Relaxed structures: InGa2BP4

Biaxial strain was applied to InGa2BP4 in the (0001) plane. Positive strain is tensile. Indices refer to the conventional cell of the ordered crystal (R3m). The atoms and the rest of the lattice relaxed, so that the only stress is the imposed one.

InGa2BP4 (R3m), relaxed in HISS (our DFT code):
{"group": "R3m", "cell": {"a": 3.757, "c": 37.422}, "sites": [["B", "3a", 0, 0, 0.4978], ["Ga", "3a", 0, 0, 0.2432], ["Ga", "3a", 0, 0, 0.7569], ["In", "3a", 0, 0, 0.999], ["P", "3a", 0, 0, 0.1805], ["P", "3a", 0, 0, 0.4457], ["P", "3a", 0, 0, 0.6949], ["P", "3a", 0, 0, 0.932]]}

InGa2BP4 (R3m), -0.5% biaxial strain in the (0001) plane, relaxed in r2SCAN (our DFT code):
{"group": "R3m", "cell": {"a": 3.762, "c": 37.685}, "sites": [["B", "3a", 0, 0, 0.5023], ["Ga", "3a", 0, 0, 0.2431], ["Ga", "3a", 0, 0, 0.757], ["In", "3a", 0, 0, 0.0011], ["P", "3a", 0, 0, 0.0681], ["P", "3a", 0, 0, 0.3047], ["P", "3a", 0, 0, 0.5542], ["P", "3a", 0, 0, 0.8194]]}

InGa2BP4 (R3m), -0.5% biaxial strain in the (0001) plane, relaxed in PBEsol (our DFT code):
{"group": "R3m", "cell": {"a": 3.742, "c": 37.601}, "sites": [["B", "3a", 0, 0, 0.498], ["Ga", "3a", 0, 0, 0.2428], ["Ga", "3a", 0, 0, 0.7569], ["In", "3a", 0, 0, 0.9987], ["P", "3a", 0, 0, 0.1803], ["P", "3a", 0, 0, 0.4461], ["P", "3a", 0, 0, 0.6953], ["P", "3a", 0, 0, 0.9319]]}

InGa2BP4 (R3m), -0.5% biaxial strain in the (0001) plane, relaxed in HISS (our DFT code):
{"group": "R3m", "cell": {"a": 3.738, "c": 37.5}, "sites": [["B", "3a", 0, 0, 0.4978], ["Ga", "3a", 0, 0, 0.243], ["Ga", "3a", 0, 0, 0.7568], ["In", "3a", 0, 0, 0.9989], ["P", "3a", 0, 0, 0.1805], ["P", "3a", 0, 0, 0.4458], ["P", "3a", 0, 0, 0.6951], ["P", "3a", 0, 0, 0.932]]}

InGa2BP4 (R3m), -0.5% biaxial strain in the (0001) plane, relaxed in HSE06 (our DFT code):
{"group": "R3m", "cell": {"a": 3.76, "c": 37.724}, "sites": [["B", "3a", 0, 0, 0.5022], ["Ga", "3a", 0, 0, 0.2431], ["Ga", "3a", 0, 0, 0.7571], ["In", "3a", 0, 0, 0.0011], ["P", "3a", 0, 0, 0.068], ["P", "3a", 0, 0, 0.3049], ["P", "3a", 0, 0, 0.5541], ["P", "3a", 0, 0, 0.8196]]}

InGa2BP4 (R3m), -0.5% biaxial strain in the (0001) plane, relaxed in LDA (CP2K):
{"group": "R3m", "cell": {"a": 3.72, "c": 37.362}, "sites": [["B", "3a", 0, 0, 0.4979], ["Ga", "3a", 0, 0, 0.2428], ["Ga", "3a", 0, 0, 0.757], ["In", "3a", 0, 0, 0.9987], ["P", "3a", 0, 0, 0.1804], ["P", "3a", 0, 0, 0.446], ["P", "3a", 0, 0, 0.6953], ["P", "3a", 0, 0, 0.9319]]}

InGa2BP4 (R3m), +0.5% biaxial strain in the (0001) plane, relaxed in r2SCAN (our DFT code):
{"group": "R3m", "cell": {"a": 3.8, "c": 37.527}, "sites": [["B", "3a", 0, 0, 0.4977], ["Ga", "3a", 0, 0, 0.2433], ["Ga", "3a", 0, 0, 0.757], ["In", "3a", 0, 0, 0.9992], ["P", "3a", 0, 0, 0.1806], ["P", "3a", 0, 0, 0.4456], ["P", "3a", 0, 0, 0.695], ["P", "3a", 0, 0, 0.9318]]}

InGa2BP4 (R3m), +0.5% biaxial strain in the (0001) plane, relaxed in PBEsol (our DFT code):
{"group": "R3m", "cell": {"a": 3.78, "c": 37.431}, "sites": [["B", "3a", 0, 0, 0.5021], ["Ga", "3a", 0, 0, 0.243], ["Ga", "3a", 0, 0, 0.7569], ["In", "3a", 0, 0, 0.001], ["P", "3a", 0, 0, 0.0682], ["P", "3a", 0, 0, 0.3049], ["P", "3a", 0, 0, 0.5542], ["P", "3a", 0, 0, 0.8197]]}

InGa2BP4 (R3m), +0.5% biaxial strain in the (0001) plane, relaxed in HISS (our DFT code):
{"group": "R3m", "cell": {"a": 3.776, "c": 37.341}, "sites": [["B", "3a", 0, 0, 0.4978], ["Ga", "3a", 0, 0, 0.2433], ["Ga", "3a", 0, 0, 0.7569], ["In", "3a", 0, 0, 0.9992], ["P", "3a", 0, 0, 0.1805], ["P", "3a", 0, 0, 0.4455], ["P", "3a", 0, 0, 0.6948], ["P", "3a", 0, 0, 0.9319]]}

InGa2BP4 (R3m), +0.5% biaxial strain in the (0001) plane, relaxed in HSE06 (our DFT code):
{"group": "R3m", "cell": {"a": 3.798, "c": 37.563}, "sites": [["B", "3a", 0, 0, 0.5023], ["Ga", "3a", 0, 0, 0.243], ["Ga", "3a", 0, 0, 0.7568], ["In", "3a", 0, 0, 0.0008], ["P", "3a", 0, 0, 0.0681], ["P", "3a", 0, 0, 0.3051], ["P", "3a", 0, 0, 0.5543], ["P", "3a", 0, 0, 0.8196]]}

InGa2BP4 (R3m), +0.5% biaxial strain in the (0001) plane, relaxed in LDA (CP2K):
{"group": "R3m", "cell": {"a": 3.757, "c": 37.194}, "sites": [["B", "3a", 0, 0, 0.4979], ["Ga", "3a", 0, 0, 0.2431], ["Ga", "3a", 0, 0, 0.7571], ["In", "3a", 0, 0, 0.999], ["P", "3a", 0, 0, 0.1803], ["P", "3a", 0, 0, 0.4458], ["P", "3a", 0, 0, 0.6951], ["P", "3a", 0, 0, 0.9317]]}

InGa2BP4 (R3m), +1% biaxial strain in the (0001) plane, relaxed in r2SCAN (our DFT code):
{"group": "R3m", "cell": {"a": 3.819, "c": 37.449}, "sites": [["B", "3a", 0, 0, 0.5024], ["Ga", "3a", 0, 0, 0.243], ["Ga", "3a", 0, 0, 0.7566], ["In", "3a", 0, 0, 0.0007], ["P", "3a", 0, 0, 0.0683], ["P", "3a", 0, 0, 0.3051], ["P", "3a", 0, 0, 0.5546], ["P", "3a", 0, 0, 0.8194]]}

InGa2BP4 (R3m), +1% biaxial strain in the (0001) plane, relaxed in PBEsol (our DFT code):
{"group": "R3m", "cell": {"a": 3.798, "c": 37.348}, "sites": [["B", "3a", 0, 0, 0.4979], ["Ga", "3a", 0, 0, 0.2432], ["Ga", "3a", 0, 0, 0.7571], ["In", "3a", 0, 0, 0.9991], ["P", "3a", 0, 0, 0.1803], ["P", "3a", 0, 0, 0.4457], ["P", "3a", 0, 0, 0.6949], ["P", "3a", 0, 0, 0.9317]]}

InGa2BP4 (R3m), +1% biaxial strain in the (0001) plane, relaxed in HISS (our DFT code):
{"group": "R3m", "cell": {"a": 3.795, "c": 37.264}, "sites": [["B", "3a", 0, 0, 0.4977], ["Ga", "3a", 0, 0, 0.2435], ["Ga", "3a", 0, 0, 0.757], ["In", "3a", 0, 0, 0.9993], ["P", "3a", 0, 0, 0.1805], ["P", "3a", 0, 0, 0.4454], ["P", "3a", 0, 0, 0.6947], ["P", "3a", 0, 0, 0.9319]]}

InGa2BP4 (R3m), +1% biaxial strain in the (0001) plane, relaxed in HSE06 (our DFT code):
{"group": "R3m", "cell": {"a": 3.817, "c": 37.484}, "sites": [["B", "3a", 0, 0, 0.4977], ["Ga", "3a", 0, 0, 0.2434], ["Ga", "3a", 0, 0, 0.7571], ["In", "3a", 0, 0, 0.9993], ["P", "3a", 0, 0, 0.1804], ["P", "3a", 0, 0, 0.4456], ["P", "3a", 0, 0, 0.6947], ["P", "3a", 0, 0, 0.9319]]}

InGa2BP4 (R3m), +1% biaxial strain in the (0001) plane, relaxed in LDA (CP2K):
{"group": "R3m", "cell": {"a": 3.776, "c": 37.111}, "sites": [["B", "3a", 0, 0, 0.4979], ["Ga", "3a", 0, 0, 0.2433], ["Ga", "3a", 0, 0, 0.7571], ["In", "3a", 0, 0, 0.9991], ["P", "3a", 0, 0, 0.1803], ["P", "3a", 0, 0, 0.4456], ["P", "3a", 0, 0, 0.6949], ["P", "3a", 0, 0, 0.9317]]}

InGa2BP4 (R3m), +1% biaxial strain in the (0001) plane, other dimensions held, relaxed in r2SCAN (our DFT code):
{"group": "R3m", "cell": {"a": 3.819, "c": 37.607}, "sites": [["B", "3a", 0, 0, 0.5024], ["Ga", "3a", 0, 0, 0.243], ["Ga", "3a", 0, 0, 0.7566], ["In", "3a", 0, 0, 0.0007], ["P", "3a", 0, 0, 0.0682], ["P", "3a", 0, 0, 0.3051], ["P", "3a", 0, 0, 0.5545], ["P", "3a", 0, 0, 0.8194]]}

InGa2BP4 (R3m), +1% biaxial strain in the (0001) plane, other dimensions held, relaxed in PBEsol (our DFT code):
{"group": "R3m", "cell": {"a": 3.798, "c": 37.516}, "sites": [["B", "3a", 0, 0, 0.4978], ["Ga", "3a", 0, 0, 0.2432], ["Ga", "3a", 0, 0, 0.7571], ["In", "3a", 0, 0, 0.9991], ["P", "3a", 0, 0, 0.1803], ["P", "3a", 0, 0, 0.4458], ["P", "3a", 0, 0, 0.695], ["P", "3a", 0, 0, 0.9318]]}

InGa2BP4 (R3m), +1% biaxial strain in the (0001) plane, other dimensions held, relaxed in HISS (our DFT code):
{"group": "R3m", "cell": {"a": 3.795, "c": 37.421}, "sites": [["B", "3a", 0, 0, 0.4977], ["Ga", "3a", 0, 0, 0.2434], ["Ga", "3a", 0, 0, 0.757], ["In", "3a", 0, 0, 0.9993], ["P", "3a", 0, 0, 0.1805], ["P", "3a", 0, 0, 0.4455], ["P", "3a", 0, 0, 0.6947], ["P", "3a", 0, 0, 0.9319]]}

InGa2BP4 (R3m), +1% biaxial strain in the (0001) plane, other dimensions held, relaxed in HSE06 (our DFT code):
{"group": "R3m", "cell": {"a": 3.817, "c": 37.643}, "sites": [["B", "3a", 0, 0, 0.4976], ["Ga", "3a", 0, 0, 0.2433], ["Ga", "3a", 0, 0, 0.757], ["In", "3a", 0, 0, 0.9993], ["P", "3a", 0, 0, 0.1804], ["P", "3a", 0, 0, 0.4456], ["P", "3a", 0, 0, 0.6948], ["P", "3a", 0, 0, 0.9319]]}

InGa2BP4 (R3m), +1% biaxial strain in the (0001) plane, other dimensions held, relaxed in LDA (CP2K):
{"group": "R3m", "cell": {"a": 3.776, "c": 37.278}, "sites": [["B", "3a", 0, 0, 0.4978], ["Ga", "3a", 0, 0, 0.2432], ["Ga", "3a", 0, 0, 0.7571], ["In", "3a", 0, 0, 0.9991], ["P", "3a", 0, 0, 0.1804], ["P", "3a", 0, 0, 0.4457], ["P", "3a", 0, 0, 0.695], ["P", "3a", 0, 0, 0.9317]]}
